Relaxed structures: Cs4AuI2Cl

In Cs4AuI2Cl, every Cs atom was replaced by Li, Na, K or Rb. Each began in the structure of Cs4AuI2Cl, and the atoms and the lattice relaxed within its symmetry.

Cs4AuI2Cl (P2/m), relaxed in r2SCAN+D3(BJ)-ATM+SOC (our DFT code):
{"group": "P2/m", "cell": {"a": 9.057, "b": 5.22, "c": 9.059, "beta": 109.38}, "sites": [["Au", "1a", 0, 0, 0], ["Cl", "1f", 0, 0.5, 0.5], ["Cs", "2m", 0.2239, 0, 0.7364], ["Cs", "2n", 0.2271, 0.5, 0.2479], ["I", "1e", 0.5, 0.5, 0], ["I", "1g", 0.5, 0, 0.5]]}

Cs4AuI2Cl (P2/m), relaxed in PBEsol+D3 (SIESTA):
{"group": "P2/m", "cell": {"a": 8.922, "b": 5.123, "c": 8.947, "beta": 109.18}, "sites": [["Au", "1a", 0, 0, 0], ["Cl", "1e", 0.5, 0.5, 0], ["Cs", "2m", 0.2621, 0, 0.7756], ["Cs", "2n", 0.2468, 0.5, 0.227], ["I", "1f", 0, 0.5, 0.5], ["I", "1g", 0.5, 0, 0.5]]}

Li4AuI2Cl (P2/m), relaxed in PBEsol (our DFT code):
{"group": "P2/m", "cell": {"a": 6.662, "b": 3.958, "c": 6.949, "beta": 110.27}, "sites": [["Au", "1a", 0, 0, 0], ["Cl", "1f", 0, 0.5, 0.5], ["I", "1e", 0.5, 0.5, 0], ["I", "1g", 0.5, 0, 0.5], ["Li", "2m", 0.2218, 0, 0.7311], ["Li", "2n", 0.2238, 0.5, 0.2532]]}

Li4AuI2Cl (P2/m), relaxed in r2SCAN+D3(BJ)-ATM+SOC (our DFT code):
{"group": "P2/m", "cell": {"a": 6.731, "b": 3.983, "c": 6.992, "beta": 110.25}, "sites": [["Au", "1a", 0, 0, 0], ["Cl", "1f", 0, 0.5, 0.5], ["I", "1e", 0.5, 0.5, 0], ["I", "1g", 0.5, 0, 0.5], ["Li", "2m", 0.2227, 0, 0.7316], ["Li", "2n", 0.2243, 0.5, 0.2533]]}

Li4AuI2Cl (P2/m), relaxed in PBEsol+D3 (SIESTA):
{"group": "P2/m", "cell": {"a": 6.495, "b": 3.922, "c": 6.894, "beta": 110.58}, "sites": [["Au", "1a", 0, 0, 0], ["Cl", "1f", 0, 0.5, 0.5], ["I", "1e", 0.5, 0.5, 0], ["I", "1g", 0.5, 0, 0.5], ["Li", "2m", 0.2184, 0, 0.7306], ["Li", "2n", 0.2215, 0.5, 0.2508]]}

Na4AuI2Cl (P2/m), relaxed in PBEsol (our DFT code):
{"group": "P2/m", "cell": {"a": 7.376, "b": 4.319, "c": 7.572, "beta": 109.69}, "sites": [["Au", "1a", 0, 0, 0], ["Cl", "1f", 0, 0.5, 0.5], ["I", "1e", 0.5, 0.5, 0], ["I", "1g", 0.5, 0, 0.5], ["Na", "2m", 0.2241, 0, 0.7323], ["Na", "2n", 0.2283, 0.5, 0.2528]]}

Na4AuI2Cl (P2/m), relaxed in r2SCAN+D3(BJ)-ATM+SOC (our DFT code):
{"group": "P2/m", "cell": {"a": 7.357, "b": 4.313, "c": 7.552, "beta": 109.74}, "sites": [["Au", "1a", 0, 0, 0], ["Cl", "1f", 0, 0.5, 0.5], ["I", "1e", 0.5, 0.5, 0], ["I", "1g", 0.5, 0, 0.5], ["Na", "2m", 0.2234, 0, 0.7321], ["Na", "2n", 0.2276, 0.5, 0.2526]]}

Na4AuI2Cl (P2/m), relaxed in PBEsol+D3 (SIESTA):
{"group": "P2/m", "cell": {"a": 6.999, "b": 4.319, "c": 7.565, "beta": 110.88}, "sites": [["Au", "1a", 0, 0, 0], ["Cl", "1f", 0, 0.5, 0.5], ["I", "1e", 0.5, 0.5, 0], ["I", "1g", 0.5, 0, 0.5], ["Na", "2m", 0.225, 0, 0.7335], ["Na", "2n", 0.2278, 0.5, 0.251]]}

K4AuI2Cl (P2/m), relaxed in r2SCAN+D3(BJ)-ATM+SOC (our DFT code):
{"group": "P2/m", "cell": {"a": 8.21, "b": 4.756, "c": 8.286, "beta": 109.44}, "sites": [["Au", "1a", 0, 0, 0], ["Cl", "1f", 0, 0.5, 0.5], ["I", "1e", 0.5, 0.5, 0], ["I", "1g", 0.5, 0, 0.5], ["K", "2m", 0.225, 0, 0.7343], ["K", "2n", 0.2295, 0.5, 0.2514]]}

K4AuI2Cl (P2/m), relaxed in PBEsol+D3 (SIESTA):
{"group": "P2/m", "cell": {"a": 8.147, "b": 4.688, "c": 8.222, "beta": 109.23}, "sites": [["Au", "1a", 0, 0, 0], ["Cl", "1f", 0, 0.5, 0.5], ["I", "1e", 0.5, 0.5, 0], ["I", "1g", 0.5, 0, 0.5], ["K", "2m", 0.228, 0, 0.7354], ["K", "2n", 0.2332, 0.5, 0.2518]]}

Rb4AuI2Cl (P2/m), relaxed in r2SCAN+D3(BJ)-ATM+SOC (our DFT code):
{"group": "P2/m", "cell": {"a": 8.602, "b": 4.966, "c": 8.634, "beta": 109.39}, "sites": [["Au", "1a", 0, 0, 0], ["Cl", "1f", 0, 0.5, 0.5], ["I", "1e", 0.5, 0.5, 0], ["I", "1g", 0.5, 0, 0.5], ["Rb", "2m", 0.2251, 0, 0.7353], ["Rb", "2n", 0.2291, 0.5, 0.2502]]}

Rb4AuI2Cl (P2/m), relaxed in PBEsol+D3 (SIESTA):
{"group": "P2/m", "cell": {"a": 8.558, "b": 4.898, "c": 8.56, "beta": 109.14}, "sites": [["Au", "1a", 0, 0, 0], ["Cl", "1f", 0, 0.5, 0.5], ["I", "1e", 0.5, 0.5, 0], ["I", "1g", 0.5, 0, 0.5], ["Rb", "2m", 0.2272, 0, 0.7368], ["Rb", "2n", 0.2313, 0.5, 0.2501]]}

Rb4AuI2Cl (P2/m), held on the lattice of Cs4AuI2Cl, relaxed in r2SCAN (our DFT code):
{"group": "P2/m", "cell": {"a": 9.134, "b": 5.264, "c": 9.141, "beta": 109.37}, "sites": [["Au", "1a", 0, 0, 0], ["Cl", "1e", 0.5, 0.5, 0], ["I", "1f", 0, 0.5, 0.5], ["I", "1g", 0.5, 0, 0.5], ["Rb", "2m", 0.2629, 0, 0.7699], ["Rb", "2n", 0.2521, 0.5, 0.2337]]}

Rb4AuI2Cl (P2/m), held on the lattice of Cs4AuI2Cl, relaxed in PBEsol (our DFT code):
{"group": "P2/m", "cell": {"a": 8.95, "b": 5.155, "c": 8.988, "beta": 109.26}, "sites": [["Au", "1a", 0, 0, 0], ["Cl", "1e", 0.5, 0.5, 0], ["I", "1f", 0, 0.5, 0.5], ["I", "1g", 0.5, 0, 0.5], ["Rb", "2m", 0.2629, 0, 0.7698], ["Rb", "2n", 0.2522, 0.5, 0.2338]]}

Rb4AuI2Cl (P2/m), held on the lattice of Cs4AuI2Cl, relaxed in r2SCAN+D3(BJ)-ATM+SOC (our DFT code):
{"group": "P2/m", "cell": {"a": 9.058, "b": 5.219, "c": 9.059, "beta": 109.38}, "sites": [["Au", "1a", 0, 0, 0], ["Cl", "1f", 0, 0.5, 0.5], ["I", "1e", 0.5, 0.5, 0], ["I", "1g", 0.5, 0, 0.5], ["Rb", "2m", 0.2292, 0, 0.7367], ["Rb", "2n", 0.2329, 0.5, 0.2518]]}

Rb4AuI2Cl (P2/m), held on the lattice of Cs4AuI2Cl, relaxed in PBEsol+D3 (SIESTA):
{"group": "P2/m", "cell": {"a": 8.923, "b": 5.125, "c": 8.943, "beta": 109.21}, "sites": [["Au", "1a", 0, 0, 0], ["Cl", "1e", 0.5, 0.5, 0], ["I", "1f", 0, 0.5, 0.5], ["I", "1g", 0.5, 0, 0.5], ["Rb", "2m", 0.262, 0, 0.7701], ["Rb", "2n", 0.2505, 0.5, 0.2338]]}
